Relaxed structures: GeSb2Te4

One point defect at a time was put into GeSb2Te4: Te-on-Ge antisite; Sb vacancy; Ge-on-Sb antisite. The perfect cell has 28 atoms. Its lattice was held, and the atoms relaxed.

A neutral Te-on-Ge antisite in GeSb2Te4 (R-3m), 28-atom cell, relaxed in r2SCAN (VASP):
{"group": "R-3m", "cell": {"a": 8.587, "c": 39.26}, "sites": [["Ge", "9e", 0, 0.5, 0], ["Sb", "6c", 0, 0, 0.1443], ["Sb", "18h", 0.0012, 0.5006, 0.8577], ["Te", "3a", 0, 0, 0], ["Te", "6c", 0, 0, 0.2916], ["Te", "6c", 0, 0, 0.428], ["Te", "18h", 0.0035, 0.5018, 0.4323], ["Te", "18h", 0.0126, 0.5063, 0.2902]]}

A neutral Sb vacancy in GeSb2Te4 (R-3m), 28-atom cell, relaxed in r2SCAN (VASP):
{"group": "R3m", "cell": {"a": 8.587, "c": 39.26}, "sites": [["Ge", "3a", 0, 0, 0.0049], ["Ge", "9b", 0.0045, 0.5022, 0.9974], ["Sb", "3a", 0, 0, 0.1421], ["Sb", "9b", 0.006, 0.503, 0.8606], ["Sb", "9b", 0.1723, 0.3446, 0.4751], ["Te", "3a", 0, 0, 0.293], ["Te", "3a", 0, 0, 0.436], ["Te", "3a", 0, 0, 0.5741], ["Te", "3a", 0, 0, 0.7095], ["Te", "9b", 0.0004, 0.5002, 0.2928], ["Te", "9b", 0.0012, 0.5006, 0.7088], ["Te", "9b", 0.0024, 0.5012, 0.4295], ["Te", "9b", 0.0157, 0.5078, 0.563]]}

A neutral Sb vacancy in GeSb2Te4 (R-3m), 28-atom cell, relaxed in PBE (VASP):
{"group": "R3m", "cell": {"a": 8.647, "c": 39.433}, "sites": [["Ge", "3a", 0, 0, 0.0035], ["Ge", "9b", 0.0033, 0.5017, 0.9975], ["Sb", "3a", 0, 0, 0.1412], ["Sb", "9b", 0.0065, 0.5033, 0.861], ["Sb", "9b", 0.1715, 0.343, 0.4751], ["Te", "3a", 0, 0, 0.2922], ["Te", "3a", 0, 0, 0.4351], ["Te", "3a", 0, 0, 0.5726], ["Te", "3a", 0, 0, 0.7093], ["Te", "9b", 0.0023, 0.5011, 0.4292], ["Te", "9b", 0.0139, 0.507, 0.5652], ["Te", "9b", 0.1669, 0.3339, 0.6256], ["Te", "9b", 0.1669, 0.3339, 0.0421]]}

A neutral Ge-on-Sb antisite in GeSb2Te4 (R-3m), 28-atom cell, relaxed in r2SCAN (VASP):
{"group": "R3m", "cell": {"a": 8.587, "c": 39.26}, "sites": [["Ge", "3a", 0, 0, 0.0035], ["Ge", "3a", 0, 0, 0.8607], ["Ge", "9b", 0.0004, 0.5002, 0.9982], ["Sb", "3a", 0, 0, 0.1403], ["Sb", "9b", 0.1671, 0.3343, 0.19], ["Sb", "9b", 0.1716, 0.3433, 0.4747], ["Te", "3a", 0, 0, 0.295], ["Te", "3a", 0, 0, 0.4366], ["Te", "3a", 0, 0, 0.5684], ["Te", "3a", 0, 0, 0.7109], ["Te", "9b", 0.0008, 0.5004, 0.7112], ["Te", "9b", 0.0009, 0.5004, 0.2947], ["Te", "9b", 0.0122, 0.5061, 0.5652], ["Te", "9b", 0.1674, 0.3348, 0.761]]}

A neutral Ge-on-Sb antisite in GeSb2Te4 (R-3m), 28-atom cell, relaxed in PBE (VASP):
{"group": "R3m", "cell": {"a": 8.647, "c": 39.433}, "sites": [["Ge", "3a", 0, 0, 0.0032], ["Ge", "3a", 0, 0, 0.8607], ["Ge", "9b", 0.0021, 0.5011, 0.9981], ["Sb", "3a", 0, 0, 0.1401], ["Sb", "9b", 0.1673, 0.3346, 0.1915], ["Sb", "9b", 0.1715, 0.3431, 0.4743], ["Te", "3a", 0, 0, 0.2939], ["Te", "3a", 0, 0, 0.4352], ["Te", "3a", 0, 0, 0.5702], ["Te", "3a", 0, 0, 0.7105], ["Te", "9b", 0.0008, 0.5004, 0.2933], ["Te", "9b", 0.001, 0.5005, 0.7104], ["Te", "9b", 0.0122, 0.5061, 0.5664], ["Te", "9b", 0.1668, 0.3336, 0.7613]]}
